Relaxed structures: SrMg4Ti

One point defect at a time was put into SrMg4Ti: Ti-on-Mg antisite (next to 6 Mg); Mg-on-Ti antisite; Sr vacancy. The perfect cell has 36 atoms. Its lattice was held, and the atoms relaxed.

A neutral Ti-on-Mg antisite (next to 6 Mg) in SrMg4Ti (P-6m2), 36-atom cell, spin-polarized, relaxed in LDA (VASP):
{"group": "Amm2", "cell": {"a": 10.239, "b": 17.557, "c": 10.136}, "sites": [["Mg", "2a", 0, 0, 0.8343], ["Mg", "4c", 0.2472, 0, 0.0083], ["Mg", "4d", 0, 0.0827, 0.5819], ["Mg", "4d", 0, 0.0835, 0.0822], ["Mg", "4d", 0, 0.166, 0.3322], ["Mg", "4d", 0, 0.2494, 0.0826], ["Mg", "4e", 0.5, 0.0821, 0.4125], ["Mg", "4e", 0.5, 0.0838, 0.9207], ["Mg", "4e", 0.5, 0.1653, 0.6664], ["Mg", "4e", 0.5, 0.2497, 0.416], ["Mg", "8f", 0.2426, 0.1667, 0.5015], ["Sr", "4c", 0.2979, 0, 0.6687], ["Sr", "8f", 0.3017, 0.165, 0.1676], ["Ti", "2b", 0.5, 0, 0.1597], ["Ti", "4c", 0.1114, 0, 0.3316], ["Ti", "8f", 0.1055, 0.1672, 0.8308]]}

A neutral Mg-on-Ti antisite in SrMg4Ti (P-6m2), 36-atom cell, spin-polarized, relaxed in LDA (VASP):
{"group": "P31m", "cell": {"a": 10.136, "c": 10.239}, "sites": [["Mg", "1a", 0, 0, 0.8337], ["Mg", "3c", 0, 0.5015, 0.0021], ["Mg", "3c", 0, 0.6654, 0.7567], ["Mg", "3c", 0, 0.6762, 0.2426], ["Mg", "3c", 0, 0.834, 0.5008], ["Mg", "6d", 0.1655, 0.3336, 0.0029], ["Mg", "6d", 0.1677, 0.6684, 0.4983], ["Sr", "3c", 0, 0.3379, 0.2994], ["Sr", "3c", 0, 0.3398, 0.701], ["Ti", "1a", 0, 0, 0.1311], ["Ti", "2b", "1/3", "2/3", 0.1065], ["Ti", "2b", "1/3", "2/3", 0.9036]]}

A neutral Sr vacancy in SrMg4Ti (P-6m2), 36-atom cell, spin-polarized, relaxed in LDA (VASP):
{"group": "P31m", "cell": {"a": 10.136, "c": 10.239}, "sites": [["Mg", "3c", 0, 0.1643, 0.996], ["Mg", "3c", 0, 0.3021, 0.2463], ["Mg", "3c", 0, 0.3344, 0.7568], ["Mg", "3c", 0, 0.497, 0.4917], ["Mg", "6d", 0.1649, 0.8315, 0.5022], ["Mg", "6d", 0.1662, 0.4984, 0.0031], ["Sr", "1a", 0, 0, 0.7004], ["Sr", "2b", "1/3", "2/3", 0.2965], ["Sr", "2b", "1/3", "2/3", 0.7016], ["Ti", "3c", 0, 0.6672, 0.8935], ["Ti", "3c", 0, 0.6684, 0.1073]]}
